Relaxed structures: NbMo3S8

One point defect at a time was put into NbMo3S8: S vacancy (site 3 of 4); Mo vacancy (site 1 of 2). The perfect cell has 36 atoms. Its lattice was held, and the atoms relaxed.

A neutral S vacancy (site 3 of 4) in NbMo3S8 (P-6m2), 36-atom cell, relaxed in PBE+D3(BJ) (VASP):
{"group": "P31m", "cell": {"a": 5.518, "c": 23.977}, "sites": [["Mo", "1a", 0, 0, 0.5005], ["Mo", "2b", "1/3", "2/3", 0.5005], ["Mo", "3c", 0, "1/3", 0.25], ["Mo", "3c", 0, 0.3359, 0.7498], ["Nb", "1a", 0, 0, 0], ["Nb", "2b", "1/3", "2/3", 0.9997], ["S", "1a", 0, 0, 0.1853], ["S", "1a", 0, 0, 0.3147], ["S", "1a", 0, 0, 0.8116], ["S", "2b", "1/3", "2/3", 0.1853], ["S", "2b", "1/3", "2/3", 0.3147], ["S", "2b", "1/3", "2/3", 0.6852], ["S", "2b", "1/3", "2/3", 0.815], ["S", "3c", 0, 0.3329, 0.9328], ["S", "3c", 0, 0.3332, 0.5653], ["S", "3c", 0, 0.3333, 0.4358], ["S", "3c", 0, 0.3335, 0.0668]]}

A neutral Mo vacancy (site 1 of 2) in NbMo3S8 (P-6m2), 36-atom cell, relaxed in PBE+D3(BJ) (VASP):
{"group": "P31m", "cell": {"a": 5.518, "c": 23.977}, "sites": [["Mo", "1a", 0, 0, 0.2498], ["Mo", "2b", "1/3", "2/3", 0.2498], ["Mo", "2b", "1/3", "2/3", 0.7518], ["Mo", "3c", 0, 0.6664, 0.5015], ["Nb", "3c", 0, 0.6665, 0.9978], ["S", "1a", 0, 0, 0.065], ["S", "1a", 0, 0, 0.4368], ["S", "1a", 0, 0, 0.5663], ["S", "1a", 0, 0, 0.9311], ["S", "2b", "1/3", "2/3", 0.065], ["S", "2b", "1/3", "2/3", 0.4368], ["S", "2b", "1/3", "2/3", 0.5663], ["S", "2b", "1/3", "2/3", 0.9309], ["S", "3c", 0, 0.6466, 0.6862], ["S", "3c", 0, 0.656, 0.8151], ["S", "3c", 0, 0.6666, 0.185], ["S", "3c", 0, 0.6667, 0.3145]]}
